Relaxed structures: NiAl3

In NiAl3, one Ni atom in 8 was replaced by Co, Cu or Zn. All runs used one cell of 32 atoms, in which the atoms and the lattice relaxed.

NiAl3 (Pmmm), relaxed in r2SCAN (VASP):
{"group": "Pmmm", "cell": {"a": 2.774, "b": 3.652, "c": 5.431}, "sites": [["Al", "1a", 0, 0, 0], ["Al", "2t", 0.5, 0.5, 0.2647], ["Ni", "1c", 0, 0, 0.5]]}

NiAl3 (Pmmm), relaxed in PBEsol (VASP):
{"group": "Pmmm", "cell": {"a": 2.772, "b": 3.649, "c": 5.479}, "sites": [["Al", "1a", 0, 0, 0], ["Al", "2t", 0.5, 0.5, 0.2663], ["Ni", "1c", 0, 0, 0.5]]}

Co substituting for Ni in NiAl3 (Pmmm), 1 in 8, relaxed in r2SCAN (VASP):
{"group": "Fmmm", "cell": {"a": 10.812, "b": 11.154, "c": 14.539}, "sites": [["Al", "8d", 0.25, 0, 0.25], ["Al", "8e", 0.25, 0.25, 0], ["Al", "8f", 0.25, 0.25, 0.25], ["Al", "8g", 0.2477, 0, 0.5], ["Al", "32p", 0.1172, 0.1247, 0.3755], ["Al", "32p", 0.1182, 0.125, 0.1245], ["Co", "4b", 0, 0, 0.5], ["Ni", "4a", 0, 0, 0], ["Ni", "8c", 0, 0.25, 0.25], ["Ni", "8h", 0, 0.2497, 0], ["Ni", "8i", 0, 0, 0.2489]]}

Co substituting for Ni in NiAl3 (Pmmm), 1 in 8, relaxed in PBEsol (VASP):
{"group": "Fmmm", "cell": {"a": 10.959, "b": 11.14, "c": 14.471}, "sites": [["Al", "8d", 0.25, 0, 0.25], ["Al", "8e", 0.25, 0.25, 0], ["Al", "8f", 0.25, 0.25, 0.25], ["Al", "8g", 0.2472, 0, 0.5], ["Al", "32p", 0.1159, 0.1247, 0.3755], ["Al", "32p", 0.117, 0.1249, 0.1244], ["Co", "4b", 0, 0, 0.5], ["Ni", "4a", 0, 0, 0], ["Ni", "8c", 0, 0.25, 0.25], ["Ni", "8h", 0, 0.2493, 0], ["Ni", "8i", 0, 0, 0.2489]]}

Cu substituting for Ni in NiAl3 (Pmmm), 1 in 8, relaxed in r2SCAN (VASP):
{"group": "Fmmm", "cell": {"a": 10.87, "b": 11.086, "c": 14.723}, "sites": [["Al", "8d", 0.25, 0, 0.25], ["Al", "8e", 0.25, 0.25, 0], ["Al", "8f", 0.25, 0.25, 0.25], ["Al", "8g", 0.2467, 0, 0], ["Al", "32p", 0.1173, 0.125, 0.1256], ["Al", "32p", 0.1189, 0.1258, 0.3737], ["Cu", "4b", 0, 0, 0.5], ["Ni", "4a", 0, 0, 0], ["Ni", "8c", 0, 0.25, 0.25], ["Ni", "8h", 0, 0.2489, 0.5], ["Ni", "8i", 0, 0, 0.2513]]}

Cu substituting for Ni in NiAl3 (Pmmm), 1 in 8, relaxed in PBEsol (VASP):
{"group": "Fmmm", "cell": {"a": 10.946, "b": 11.087, "c": 14.725}, "sites": [["Al", "8d", 0.25, 0, 0.25], ["Al", "8e", 0.25, 0.25, 0], ["Al", "8f", 0.25, 0.25, 0.25], ["Al", "8g", 0.2467, 0, 0], ["Al", "32p", 0.1167, 0.1249, 0.1256], ["Al", "32p", 0.1183, 0.1258, 0.3736], ["Cu", "4b", 0, 0, 0.5], ["Ni", "4a", 0, 0, 0], ["Ni", "8c", 0, 0.25, 0.25], ["Ni", "8h", 0, 0.2489, 0.5], ["Ni", "8i", 0, 0, 0.2512]]}

Zn substituting for Ni in NiAl3 (Pmmm), 1 in 8, relaxed in r2SCAN (VASP):
{"group": "Fmmm", "cell": {"a": 10.898, "b": 11.077, "c": 14.826}, "sites": [["Al", "8d", 0.25, 0, 0.25], ["Al", "8e", 0.25, 0.25, 0], ["Al", "8f", 0.25, 0.25, 0.25], ["Al", "8g", 0.2443, 0, 0], ["Al", "32p", 0.117, 0.1248, 0.126], ["Al", "32p", 0.1198, 0.1267, 0.3718], ["Ni", "4a", 0, 0, 0], ["Ni", "8c", 0, 0.25, 0.25], ["Ni", "8h", 0, 0.2477, 0.5], ["Ni", "8i", 0, 0, 0.2516], ["Zn", "4b", 0, 0, 0.5]]}

Zn substituting for Ni in NiAl3 (Pmmm), 1 in 8, relaxed in PBEsol (VASP):
{"group": "Fmmm", "cell": {"a": 10.981, "b": 11.062, "c": 14.841}, "sites": [["Al", "8d", 0.25, 0, 0.25], ["Al", "8e", 0.25, 0.25, 0], ["Al", "8f", 0.25, 0.25, 0.25], ["Al", "8g", 0.2443, 0, 0], ["Al", "32p", 0.1163, 0.1248, 0.1258], ["Al", "32p", 0.1192, 0.1267, 0.3716], ["Ni", "4a", 0, 0, 0], ["Ni", "8c", 0, 0.25, 0.25], ["Ni", "8h", 0, 0.2474, 0.5], ["Ni", "8i", 0, 0, 0.2513], ["Zn", "4b", 0, 0, 0.5]]}
